Relaxed structures: Rb2AgMnF6

In Rb2AgMnF6, every Rb atom was replaced by Na, K or Cs. Each began in the structure of Rb2AgMnF6, and the atoms and the lattice relaxed within its symmetry.

Na2AgMnF6 (Fm-3m), spin-polarized, unstable to distortion according to a learned potential, relaxed in PBEsol (VASP):
{"group": "Fm-3m", "cell": {"a": 8.396}, "sites": [["Ag", "4b", 0, 0, 0.5], ["F", "24e", 0, 0, 0.2298], ["Mn", "4a", 0, 0, 0], ["Na", "8c", 0.25, 0.25, 0.25]]}

K2AgMnF6 (Fm-3m), held on the lattice of Rb2AgMnF6, spin-polarized, relaxed in PBEsol (VASP):
{"group": "Fm-3m", "cell": {"a": 8.569}, "sites": [["Ag", "4b", 0, 0, 0.5], ["F", "24e", 0, 0, 0.2272], ["K", "8c", 0.25, 0.25, 0.25], ["Mn", "4a", 0, 0, 0]]}
